Relaxed structures: NiFe

Films of NiFe with (11-20) faces were cut to different thicknesses. Each has the bulk's composition, and bare surfaces. The in-plane lattice was held at the bulk's, and all atoms relaxed.

The (11-20) surface of NiFe (P-6m2), 4.9 Å film, spin-polarized, relaxed in PBEsol (VASP):
8
Lattice="4.0595 0 0 0 4.2755 0 0 0 16.7026" pbc="T T F"
Fe 0 2.122 6.542
Ni 2.03 0.715 6.593
Fe 0 0.026 7.709
Ni 2.03 2.838 7.678
Ni 2.03 0.7 9.025
Fe 0 2.164 8.994
Ni 2.03 2.853 10.11
Fe 0 4.26 10.161

The (11-20) surface of NiFe (P-6m2), 6.2 Å film, spin-polarized, relaxed in PBEsol (VASP):
10
Lattice="4.0595 0 0 0 4.2755 0 0 0 17.9369" pbc="T T F"
Fe 0 2.139 6.521
Ni 2.03 0.698 6.575
Fe 0 0.039 7.692
Ni 2.03 2.829 7.69
Ni 2.03 0.684 8.968
Fe 0 2.158 8.968
Fe 0 0.039 10.245
Ni 2.03 2.829 10.247
Ni 2.03 0.698 11.362
Fe 0 2.139 11.416

The (11-20) surface of NiFe (P-6m2), 7.4 Å film, spin-polarized, relaxed in PBEsol (VASP):
12
Lattice="4.0595 0 0 0 4.2755 0 0 0 19.1711" pbc="T T F"
Fe 0 2.141 6.525
Ni 2.03 0.709 6.566
Fe 0 0.035 7.698
Ni 2.03 2.835 7.686
Ni 2.03 0.69 8.981
Fe 0 2.142 8.956
Fe 0 0.004 10.215
Ni 2.03 2.827 10.19
Ni 2.03 0.697 11.485
Fe 0 2.172 11.473
Fe 0 0.004 12.646
Ni 2.03 2.847 12.605

The (11-20) surface of NiFe (P-6m2), 8.6 Å film, spin-polarized, relaxed in PBEsol (VASP):
14
Lattice="4.0595 0 0 0 4.2755 0 0 0 20.4053" pbc="T T F"
Fe 0 2.143 6.515
Ni 2.03 0.713 6.56
Fe 0 0.036 7.688
Ni 2.03 2.84 7.676
Fe 0 2.147 8.95
Ni 2.03 0.69 8.972
Ni 2.03 2.823 10.203
Fe 0 4.265 10.203
Ni 2.03 0.69 11.433
Fe 0 2.147 11.455
Fe 0 0.036 12.718
Ni 2.03 2.84 12.73
Ni 2.03 0.713 13.845
Fe 0 2.143 13.89
